Relaxed structures: AgAuIn4

The Au and Ag atoms of AgAuIn4 were arranged in different patterns on the sites that they share. All patterns used one cell of 24 atoms with 8 of these sites, and the atoms and the lattice relaxed.

AgAuIn4 (P-6m2), relaxed in r2SCAN:
{"group": "P-6m2", "cell": {"a": 3.481, "c": 13.098}, "sites": [["Ag", "1a", 0, 0, 0], ["Au", "1b", 0, 0, 0.5], ["In", "2h", "1/3", "2/3", 0.16], ["In", "2i", "2/3", "1/3", 0.3472]]}

AgAuIn4 (P-6m2), relaxed in PBEsol:
{"group": "P-6m2", "cell": {"a": 3.419, "c": 13.1}, "sites": [["Ag", "1a", 0, 0, 0], ["Au", "1b", 0, 0, 0.5], ["In", "2h", "1/3", "2/3", 0.1594], ["In", "2i", "2/3", "1/3", 0.346]]}

AgAuIn4 (Ama2), relaxed in PBEsol:
{"group": "Ama2", "cell": {"a": 13.099, "b": 11.85, "c": 6.892}, "sites": [["Ag", "4b", 0.25, 0.0138, 0.4552], ["Ag", "4b", 0.25, 0.2353, 0.2159], ["Au", "4b", 0.25, 0.2782, 0.789], ["Au", "4b", 0.25, 0.4996, 0.5333], ["In", "8c", 0.0787, 0.0919, 0.23], ["In", "8c", 0.0866, 0.3546, 0.0266], ["In", "8c", 0.1035, 0.326, 0.4907], ["In", "8c", 0.1124, 0.0921, 0.7561]]}

AgAuIn4 (Pmma), relaxed in r2SCAN:
{"group": "Pmma", "cell": {"a": 13.133, "b": 3.486, "c": 6.041}, "sites": [["Ag", "2e", 0.25, 0, 0.5651], ["Au", "2f", 0.25, 0.5, 0.9782], ["In", "4i", 0.1099, 0, 0.1965], ["In", "4j", 0.0811, 0.5, 0.6904]]}

AgAuIn4 (Pmma), relaxed in PBEsol:
{"group": "Pmma", "cell": {"a": 13.111, "b": 3.429, "c": 5.956}, "sites": [["Ag", "2f", 0.25, 0.5, 0.5621], ["Au", "2e", 0.25, 0, 0.9767], ["In", "4i", 0.0814, 0, 0.6885], ["In", "4j", 0.1089, 0.5, 0.1941]]}

AgAuIn4 (Amm2), relaxed in PBEsol:
{"group": "Amm2", "cell": {"a": 13.083, "b": 6.836, "c": 11.992}, "sites": [["Ag", "2a", 0, 0, 0.5344], ["Ag", "2b", 0.5, 0, 0.524], ["Ag", "4d", 0, 0.2437, 0.7319], ["Au", "2a", 0, 0, 0.0315], ["Au", "2b", 0.5, 0, 0.0089], ["Au", "4e", 0.5, 0.233, 0.2178], ["In", "4c", 0.1675, 0, 0.1845], ["In", "4c", 0.1719, 0, 0.6869], ["In", "4c", 0.3569, 0, 0.3366], ["In", "4c", 0.3657, 0, 0.824], ["In", "8f", 0.1417, 0.2493, 0.4194], ["In", "8f", 0.3323, 0.2453, 0.0651]]}
